Hexagonal Ca3IrIn3Ge2 from first principles

The starting structure is a calculated one from the Alexandria database (agm002331503).

Our DFT code relaxed the cell in r2SCAN, with our DFT code's soft PAW datasets, plane waves to 500 eV, Gaussian smearing of 0.1 eV. That geometry also served for the hybrid HSE06 (our DFT code). A copy was also relaxed with PBEsol (our DFT code) and the machine-learned potential PET-OMAD-S.

Computing times, on virtual CPUs of a shared AMD EPYC server
Method | k-points | One run
r2SCAN (our DFT code) | 5×5×8 | 66 s on 1 CPU
r2SCAN (VASP) | 5×5×8 | not given
PBEsol (our DFT code) | 5×5×8 | 38 s on 1 CPU
SCAN+rVV10 (VASP) | 5×5×8 | not given
r2SCAN+SOC (our DFT code) | 5×5×8 | 60 s on 2 CPUs
HSE06 (our DFT code) | 5×5×8 | 57 s on 6 CPUs
PET-OMAD-S | n/a | under 1 s on 1 CPU
One run is the wall time to compute the 9-atom cell from scratch, at fixed geometry with those k-points, plus any analysis of its bands, orbitals and charges, which differs between methods.

HSE06 tends to make a metal's bands too wide and its moments too large, so a GGA is often nearer to measurement. The density of states is a broadened average over interpolated bands, and can be 20% or more from the value at the Fermi level itself.

The crystal is hexagonal, P-62m (No. 189), with a = 7.353 Å, c = 4.376 Å. Its sites are Ca 3f (0, 0.4127, 0); Ge 2d (1/3, 2/3, 1/2); In 3g (0, 0.7570, 1/2); Ir 1a (0, 0, 0).

Formation energy (eV/atom): r2SCAN gives −0.633, PBEsol gives −0.559, PET-OMAD-S gives −0.563
Volume per atom (Å³): r2SCAN gives 22.77, PBEsol gives 22.23, PET-OMAD-S gives 22.24
Bulk modulus (GPa): PBEsol gives 68, PET-OMAD-S gives 64
Density of states at E_F (states/eV per atom): r2SCAN gives 0.60, HSE06 gives 0.53, PBEsol gives 0.62
Highest phonon at Γ (cm⁻¹): PBEsol gives 202, PET-OMAD-S gives 202

It has no band gap in r2SCAN. It has none in HSE06 either.

At 0 K, PBEsol finds no imaginary vibration at the zone centre.